KSnSb (R3m)

This crystal was modelled from RbSnSb (R3m) by replacing Rb by K.

r2SCAN: meta-GGA DFT (VASP), gave the structure
HSE06: hybrid DFT (VASP), at the r2SCAN geometry

Computing times, on virtual CPUs of a shared Intel Xeon server
Method | k-points | One run
r2SCAN (VASP) | 7×7×7 | not given
SCAN (GPAW) | 7×7×7 | 5.1 min on 2 CPUs
mBEEF (VASP) | 7×7×7 | not given
HSE06 (VASP) | 4×4×4 | not given
HSE12s (VASP) | 4×4×4 | not given
One run is the wall time to compute the 3-atom cell from scratch, at fixed geometry with those k-points, plus any analysis of its bands, orbitals and charges, which differs between methods.

Spin-orbit coupling is left out of the gap, though the crystal holds Sb. A mobility here is the drift mobility that phonons alone allow, with no impurities, defects or alloy disorder; a Hall mobility can be 0.6 to 2 times that. It is from the Boltzmann equation at the r2SCAN geometry, with bands fitted to a separate HSE06 run and spin–orbit coupling added. The phonons and couplings are PBEsol's, as the program for them takes no meta-GGA. The phonons are adjusted to match the speeds of sound and zone-centre vibrations of r2SCAN (VASP), and PBEsol's permittivity is lowered by a rule tuned to measured ones. In tests with r2SCAN the mobility was 0.7 to 1.2 times the highest measured one for the purest crystals (Si, Ge, GaAs and InP). Across 33 crystals this ratio was typically 1.3, as it was with PBEsol, and between 0.8 and 5 in four cases out of five. A change of under about 10% can be numerical. For electrons, two kinds of valley lie so close in energy that HSE06's usual error could change the mobility greatly.

The crystal is trigonal, R3m (No. 160, hexagonal axes), with a = 4.392 Å, c = 19.924 Å. Its sites are K 3a (0, 0, 0); Sn 3a (0, 0, 0.2008); Sb 3a (0, 0, 0.7954).

Property | Method and value
Band gap (eV) | r2SCAN gives 0.65, HSE06 gives 0.80
Formation energy (eV/atom) | r2SCAN gives −0.433
Volume per atom (Å³) | r2SCAN gives 36.99
Electron mobility at 300 K (mean over directions), in cm²/(V s) | r2SCAN gives 498

In r2SCAN the gap is nearly direct; the valence edge is mainly Sb p and Sn p. All-electron LDA (VWN) in the program FLEUR disagrees on the band gap, giving 0.24 eV. Local-orbital vdW-DF2 in the program SIESTA disagrees on the band gap, giving 0.29 eV.

A sample of this composition has been made, with a cell that fits P63mc (Arguilla et al., 2017).

At 0 K, r2SCAN finds no imaginary vibration at the zone centre.